Relaxed structures: Ag2CdGeS4

In Ag2CdGeS4, one S atom in 16 (site 2 of 3) was replaced by As, Se or Br. All runs used one cell of 32 atoms, in which the atoms and the lattice relaxed.

As substituting for S (site 2 of 3) in Ag2CdGeS4 (Pmn21), 1 in 16, spin-polarized, relaxed in r2SCAN:
32
Lattice="0 7.1279 6.686 0 -7.1389 6.6976 7.7441 0.0055 -6.6918" pbc="T T T"
Ag 5.632 1.149 -3.42
S 5.648 -1.231 -2.483
Ag 1.822 -1.266 -0.032
Ag 5.849 -1.182 0.043
Cd 3.899 2.561 0.179
S 5.943 -5.938 0.767
S 1.801 1.195 0.761
S 5.945 1.211 0.898
S 3.855 -2.279 1.237
S 3.889 4.855 1.231
Ag 2.112 1.144 3.272
Ag 5.661 1.297 3.414
Cd 0 -2.558 3.494
Ge 3.909 -2.311 3.461
Ge 3.835 4.823 3.456
S 2.058 5.977 4.145
S 2.096 -1.237 4.208
S 5.686 -1.157 4.151
S 3.974 -4.387 4.299
S 3.77 2.747 4.293
As 0 2.126 4.41
S 0 -4.85 4.563
Ag 5.922 -1.271 6.66
Ag 1.895 -1.188 6.735
Ge 0 -4.777 6.792
Ge 0 2.312 6.792
Cd 3.845 2.555 6.871
S 0 -2.704 7.568
S 1.799 1.206 7.59
S 0 4.388 7.641
Ag 2.083 1.292 10.106
Cd 0 -2.603 10.176

As substituting for S (site 2 of 3) in Ag2CdGeS4 (Pmn21), 1 in 16, spin-polarized, relaxed in PBEsol:
32
Lattice="0 7.0096 6.6176 0 -7.0124 6.6206 7.7036 0.0014 -6.6191" pbc="T T T"
Ag 5.585 1.161 -3.395
S 5.63 -1.17 -2.447
Ag 1.837 -1.26 -0.026
Ag 5.812 -1.168 0.028
Cd 3.888 2.497 0.19
S 5.9 -5.864 0.765
S 1.803 1.147 0.764
S 5.908 1.166 0.919
S 3.843 -2.219 1.186
Ag 2.119 1.16 3.224
Cd 0 -2.481 3.448
Ge 3.883 -2.266 3.422
Ag 5.652 1.276 3.39
Ge 3.82 4.745 3.42
S 5.673 -1.126 4.13
S 2.03 5.885 4.129
S 2.073 -1.172 4.172
S 3.928 -4.355 4.253
As 0 2.037 4.327
S 3.776 2.656 4.252
Ag 5.867 -1.262 6.593
Ag 1.891 -1.169 6.647
Ge 0 -4.681 6.72
Ge 0 2.276 6.705
Cd 3.816 2.496 6.809
S 0 -2.596 7.484
S 1.796 1.164 7.538
S 0 4.365 7.55
S 3.86 -2.22 7.805
Ag 2.051 1.275 10.009
Cd 0 -2.565 10.069
S 0 2.238 11.096

As substituting for S (site 2 of 3) in Ag2CdGeS4 (Pmn21), 1 in 16, spin-polarized, relaxed in HSE06:
32
Lattice="0 7.1565 6.6992 0 -7.1741 6.7179 7.7917 0.0088 -6.7086" pbc="T T T"
Ag 5.723 1.115 -3.431
S 5.673 -1.274 -2.493
Ag 1.864 -1.258 -0.007
Ag 5.875 -1.171 0.058
Cd 3.922 2.574 0.152
S 5.985 -5.932 0.763
S 1.806 1.233 0.753
S 5.986 1.249 0.892
S 3.889 -2.311 1.247
S 3.903 4.854 1.238
Ag 2.069 1.106 3.278
Ag 5.717 1.287 3.434
Cd 0 -2.576 3.5
Ge 3.936 -2.348 3.471
Ge 3.856 4.817 3.462
S 2.119 -1.283 4.216
S 5.704 -1.187 4.165
S 2.088 5.978 4.155
S 4.021 -4.426 4.29
S 3.77 2.74 4.281
As 0 2.195 4.443
S 0 -4.857 4.583
Ag 5.927 -1.267 6.702
Ge 0 -4.789 6.809
Ag 1.916 -1.18 6.766
Ge 0 2.343 6.83
Cd 3.869 2.565 6.86
S 0 -2.716 7.582
S 1.806 1.24 7.601
S 0 4.421 7.658
Ag 2.074 1.278 10.143
Cd 0 -2.58 10.184

Se substituting for S (site 2 of 3) in Ag2CdGeS4 (Pmn21), 1 in 16, relaxed in r2SCAN:
32
Lattice="0 7.1099 6.6862 0 -7.1096 6.6859 7.7974 -0.0001 -6.6861" pbc="T T T"
Ag 5.635 1.205 -3.417
S 5.69 -1.187 -2.514
Ag 1.883 -1.257 0.009
Ag 5.893 -1.203 0.004
Cd 3.914 2.551 0.151
S 5.987 -5.913 0.781
S 1.81 1.196 0.781
S 5.986 1.203 0.874
S 3.904 -2.276 1.234
S 3.893 4.834 1.234
Ag 2.162 1.205 3.269
Ag 5.784 1.217 3.389
Cd 0 -2.517 3.505
Ge 3.901 -2.319 3.462
Ge 3.896 4.791 3.462
S 2.107 -1.187 4.172
S 5.709 -1.207 4.179
S 2.089 5.903 4.179
S 3.877 -4.385 4.276
S 3.92 2.725 4.276
Se 0 2.197 4.5
S 0 -4.812 4.56
Ag 5.915 -1.257 6.695
Ag 1.905 -1.202 6.69
Ge 0 -4.777 6.785
Cd 3.884 2.551 6.837
Ge 0 2.318 6.851
S 0 -2.693 7.559
S 1.811 1.203 7.561
S 0 4.401 7.63
Cd 0 -2.524 10.12
Ag 2.014 1.217 10.075

Se substituting for S (site 2 of 3) in Ag2CdGeS4 (Pmn21), 1 in 16, relaxed in PBEsol:
32
Lattice="0 6.9847 6.6165 0 -6.9813 6.6129 7.7684 -0.0017 -6.6147" pbc="T T T"
Ag 5.635 1.188 -3.385
S 5.678 -1.147 -2.466
Ag 1.891 -1.249 0.008
Ag 5.861 -1.191 0.004
Cd 3.902 2.49 0.148
S 5.952 -5.831 0.786
S 1.816 1.152 0.788
S 5.954 1.161 0.885
S 3.891 -2.215 1.187
Ag 2.133 1.19 3.23
Ge 3.888 -2.282 3.426
Ag 5.778 1.21 3.352
Ge 3.88 4.701 3.427
Cd 0 -2.453 3.467
S 2.09 -1.146 4.149
S 3.865 -4.364 4.222
S 5.698 -1.163 4.155
S 3.903 2.619 4.224
S 2.071 5.82 4.157
Se 0 2.142 4.423
Ag 1.908 -1.189 6.619
Ag 5.877 -1.248 6.623
Ge 0 -4.686 6.716
Ge 0 2.286 6.782
Cd 3.867 2.491 6.762
S 0 -2.586 7.473
S 1.814 1.163 7.5
S 0 4.384 7.545
S 3.877 -2.213 7.801
Cd 0 -2.454 10.01
Ag 1.991 1.212 9.967
S 0 2.242 11.096

Se substituting for S (site 2 of 3) in Ag2CdGeS4 (Pmn21), 1 in 16, relaxed in HSE06:
32
Lattice="0 7.1444 6.6924 0 -7.1479 6.6962 7.8458 0.0018 -6.6943" pbc="T T T"
Ag 5.715 1.187 -3.397
S 5.719 -1.228 -2.521
Ag 1.909 -1.244 0.024
Ag 5.917 -1.196 0.023
Cd 3.936 2.564 0.134
S 6.031 -5.913 0.781
S 1.815 1.233 0.779
S 6.03 1.238 0.865
S 3.927 -2.306 1.237
S 3.919 4.84 1.235
Ag 2.131 1.185 3.297
Ag 5.835 1.214 3.404
Cd 0 -2.537 3.499
Ge 3.926 -2.349 3.464
Ge 3.919 4.797 3.462
S 2.127 -1.23 4.173
S 5.732 -1.237 4.175
S 2.113 5.909 4.173
S 3.911 -4.416 4.267
S 3.935 2.73 4.265
Se 0 2.239 4.512
S 0 -4.825 4.572
Ag 1.929 -1.198 6.718
Ag 5.937 -1.245 6.718
Ge 0 -4.791 6.796
Cd 3.91 2.563 6.829
Ge 0 2.343 6.861
S 0 -2.708 7.564
S 1.815 1.236 7.56
S 0 4.426 7.629
Cd 0 -2.527 10.125
Ag 2.011 1.212 10.099

Br substituting for S (site 2 of 3) in Ag2CdGeS4 (Pmn21), 1 in 16, relaxed in r2SCAN:
32
Lattice="0 7.1306 6.8186 0 -7.0745 6.7597 7.7694 -0.028 -6.7892" pbc="T T T"
S 5.608 -1.161 -2.499
Ag 1.82 -1.335 -0.013
Ag 5.774 -1.117 0.026
Cd 3.934 2.554 0.218
S 5.952 -5.934 0.661
S 1.818 1.168 0.691
S 5.931 1.195 1.027
S 3.878 -2.277 1.308
S 3.892 4.826 1.337
Ag 5.371 -5.974 3.088
Ag 2.398 1.128 3.117
Ge 3.91 -2.311 3.537
Ag 5.673 1.229 3.547
Ge 3.86 4.791 3.566
Cd 0 -2.418 3.673
Br 0 2.19 4.202
S 5.743 -1.231 4.256
S 2.161 -1.133 4.29
S 2.027 5.871 4.286
S 3.945 -4.359 4.395
S 3.825 2.743 4.425
S 0 -4.781 4.587
Ge 0 -4.754 6.814
Ag 5.949 -1.307 6.776
Ag 1.995 -1.089 6.815
Cd 3.835 2.582 7.007
Ge 0 2.385 7.077
S 0 -2.63 7.498
S 1.839 1.223 7.817
S 0 4.488 7.957
Cd 0 -2.38 10.01
Ag 2.096 1.257 10.336

Br substituting for S (site 2 of 3) in Ag2CdGeS4 (Pmn21), 1 in 16, relaxed in PBEsol:
32
Lattice="0 7.0146 6.7236 0 -6.9679 6.6744 7.74 -0.0233 -6.699" pbc="T T T"
S 5.612 -1.125 -2.456
Ag 1.846 -1.324 -0.003
Ag 5.764 -1.123 0.021
Cd 3.92 2.491 0.212
S 5.918 -5.868 0.676
S 1.822 1.124 0.701
S 5.892 1.144 1.025
S 3.868 -2.226 1.243
S 3.872 4.765 1.267
Ag 5.393 -5.875 3.065
Ag 2.347 1.116 3.089
Ge 3.89 -2.276 3.483
Ag 5.668 1.226 3.497
Ge 3.85 4.715 3.508
Cd 0 -2.383 3.597
S 5.716 -1.181 4.227
S 2.128 -1.102 4.243
Br 0 2.174 4.182
S 3.931 -4.341 4.327
S 2.024 5.81 4.251
S 3.809 2.651 4.351
Ge 0 -4.681 6.739
Ag 5.894 -1.301 6.696
Ag 1.976 -1.1 6.72
Cd 3.82 2.514 6.911
Ge 0 2.327 6.969
S 0 -2.542 7.413
S 1.848 1.167 7.724
S 0 4.46 7.808
Cd 0 -2.297 9.903
Ag 2.072 1.249 10.196
S 0 2.287 11.223

Br substituting for S (site 2 of 3) in Ag2CdGeS4 (Pmn21), 1 in 16, relaxed in HSE06:
32
Lattice="0 7.1495 6.8069 0 -7.1273 6.7837 7.8389 -0.0111 -6.7953" pbc="T T T"
Ag 5.512 1.083 -3.629
S 5.658 -1.211 -2.509
Ag 1.862 -1.303 0.018
Ag 5.823 -1.134 0.042
Cd 3.959 2.565 0.178
S 6.017 -5.919 0.691
S 1.821 1.219 0.702
S 5.974 1.222 0.997
S 3.914 -2.312 1.31
S 3.925 4.827 1.321
Ag 2.327 1.094 3.167
Ge 3.947 -2.353 3.537
Ag 5.77 1.223 3.541
Ge 3.892 4.785 3.548
Cd 0 -2.46 3.64
S 5.771 -1.264 4.257
S 2.181 -1.2 4.286
Br 0 2.257 4.266
S 2.068 5.875 4.269
S 3.977 -4.408 4.377
S 3.861 2.73 4.389
S 0 -4.798 4.617
Ge 0 -4.774 6.843
Ag 5.977 -1.292 6.814
Ag 2.016 -1.123 6.837
Cd 3.88 2.576 6.973
Ge 0 2.373 7.09
S 0 -2.654 7.531
S 1.865 1.233 7.793
S 0 4.498 7.911
Cd 0 -2.384 10.042
Ag 2.069 1.234 10.336
